La3ScH4I8 (Imm2)

La3ScH4I8 was modelled from LaHBr2 (P63/mmc) by replacing Br by I, then replacing 25% of the La by Sc in an ordered pattern.

How was it computed?
Structure relaxed by HSE06+D3 in the program VASP. Also run on that structure: the hybrid B3LYP (our DFT code). Relaxed separately: r2SCAN+D3(BJ) (our DFT code) and rVV10 (our DFT code).

Computing times, on virtual CPUs of a shared AMD EPYC server
Method | k-points | One run
HSE06+D3 (VASP) | 3×3×3 | not given
rVV10 (our DFT code) | 6×6×6 | 2.1 min on 2 CPUs
r2SCAN+D3(BJ) (our DFT code) | 6×6×6 | 3.4 min on 2 CPUs
B3LYP (our DFT code) | 3×3×3 | 83 s on 4 CPUs
One run is the wall time to compute the 16-atom cell from scratch, at fixed geometry with those k-points, plus any analysis of its bands, orbitals and charges, which differs between methods. Semilocal runs correct the energies, forces and stresses of HSE06+D3 (VASP) for a coarse k-mesh, and a single run's time leaves them out.

Spin-orbit coupling is left out of the properties listed below, though the crystal holds I. The formation energy's elemental references include the I2 molecule. HSE06+D3 (VASP): In tests on layered crystals, this functional mostly had a layer's own lattice within 1%, but put the layers 2 to 3% too far apart. B3LYP is a global hybrid with parameters that were fitted to molecules. The HSE06+D3 k-mesh is coarse, which can put its gap about 0.1 eV off.

Where are the atoms?
Orthorhombic, Imm2 (No. 44), with a = 4.115 Å, b = 31.617 Å, c = 7.115 Å
H 2b (1/2, 0, 0.198), 2a (0, 0, 0.650), 4d (0, 1/4, 0.332)
I 4d (0, 0.3198, 0.666), 4d (0, 0.1805, 0.665), 4d (0, 0.0643, 0.349), 4d (0, 0.4343, 0.315)
Sc 2b (1/2, 0, 0.497)
La 2a (0, 0, 0.003), 4d (0, 0.2499, 0.999)

What does the calculation predict?
Property | Method and value
Band gap (eV) | HSE06+D3 gives 3.41, r2SCAN+D3(BJ) gives 2.72, B3LYP gives 3.82, rVV10 gives 2.30
Formation energy (eV/atom) | r2SCAN+D3(BJ) gives −1.588, rVV10 gives −1.484
Volume per atom (Å³) | HSE06+D3 gives 28.93, r2SCAN+D3(BJ) gives 28.53, rVV10 gives 28.71
Harmonic-mean electron mass (m_e) | rVV10 gives 1.000
Harmonic-mean hole mass (m_e) | r2SCAN+D3(BJ) gives 1.96, rVV10 gives 2.68

In HSE06+D3 the gap is nearly direct in this ordered cell; the conduction edge is mainly Sc d.

What is known of its stability?
Its HSE06+D3 energy of mixing from LaHI2 and ScHI2 in the P63/mmc structure is +25 meV/atom.